Relaxed structures: Mo3WSe8

Biaxial strain was applied to Mo3WSe8 in the (010) plane. Positive strain is tensile. Indices refer to the conventional cell of the ordered crystal (Pmm2). On the hexagonal axes of the simpler crystal in which Mo and W aren't told apart, (010) is of the type {0001}. The atoms and the rest of the lattice relaxed, so that the only stress is the imposed one.

Mo3WSe8 (Pmm2), -1.5% biaxial strain in the (010) plane, relaxed in PBE+D3(BJ) (GPAW):
{"group": "Pmm2", "cell": {"a": 3.227, "b": 12.802, "c": 5.59}, "sites": [["Mo", "1b", 0, 0.5, 0.1667], ["Mo", "1c", 0.5, 0, 0.3325], ["Mo", "1d", 0.5, 0.5, 0.6667], ["Se", "2g", 0, 0.1327, 0.1672], ["Se", "2g", 0, 0.3679, 0.8334], ["Se", "2h", 0.5, 0.1326, 0.6661], ["Se", "2h", 0.5, 0.3679, 0.3333], ["W", "1a", 0, 0, 0.8342]]}

Mo3WSe8 (Pmm2), -0.75% biaxial strain in the (010) plane, relaxed in PBE+D3(BJ) (GPAW):
{"group": "Pmm2", "cell": {"a": 3.252, "b": 12.763, "c": 5.632}, "sites": [["Mo", "1b", 0, 0.5, 0.1667], ["Mo", "1c", 0.5, 0, 0.3324], ["Mo", "1d", 0.5, 0.5, 0.6667], ["Se", "2g", 0, 0.1324, 0.1671], ["Se", "2g", 0, 0.3682, 0.8334], ["Se", "2h", 0.5, 0.1322, 0.6661], ["Se", "2h", 0.5, 0.3682, "1/3"], ["W", "1a", 0, 0, 0.8343]]}

Mo3WSe8 (Pmm2), +0.75% biaxial strain in the (010) plane, relaxed in PBE+D3(BJ) (GPAW):
{"group": "Pmm2", "cell": {"a": 3.301, "b": 12.686, "c": 5.718}, "sites": [["Mo", "1b", 0, 0.5, 0.1667], ["Mo", "1c", 0.5, 0, 0.3323], ["Mo", "1d", 0.5, 0.5, 0.6667], ["Se", "2g", 0, 0.1318, 0.1669], ["Se", "2g", 0, 0.3688, 0.8334], ["Se", "2h", 0.5, 0.1316, 0.6663], ["Se", "2h", 0.5, 0.3688, 0.3333], ["W", "1a", 0, 0, 0.8344]]}

Mo3WSe8 (Pmm2), +1.5% biaxial strain in the (010) plane, relaxed in PBE+D3(BJ) (GPAW):
{"group": "Pmm2", "cell": {"a": 3.325, "b": 12.649, "c": 5.76}, "sites": [["Mo", "1b", 0, 0.5, 0.1667], ["Mo", "1c", 0.5, 0, 0.3323], ["Mo", "1d", 0.5, 0.5, 0.6667], ["Se", "2g", 0, 0.1314, 0.1668], ["Se", "2g", 0, 0.369, 0.8334], ["Se", "2h", 0.5, 0.1313, 0.6664], ["Se", "2h", 0.5, 0.369, 0.3333], ["W", "1a", 0, 0, 0.8344]]}

Mo3WSe8 (Pmm2), +1.5% biaxial strain in the (010) plane, other dimensions held, relaxed in PBE+D3(BJ) (GPAW):
{"group": "Pmm2", "cell": {"a": 3.325, "b": 12.724, "c": 5.76}, "sites": [["Mo", "1b", 0, 0.5, 0.1667], ["Mo", "1c", 0.5, 0, 0.3323], ["Mo", "1d", 0.5, 0.5, 0.6667], ["Se", "2g", 0, 0.1308, 0.1668], ["Se", "2g", 0, 0.3697, 0.8334], ["Se", "2h", 0.5, 0.1306, 0.6664], ["Se", "2h", 0.5, 0.3697, 0.3333], ["W", "1a", 0, 0, 0.8344]]}
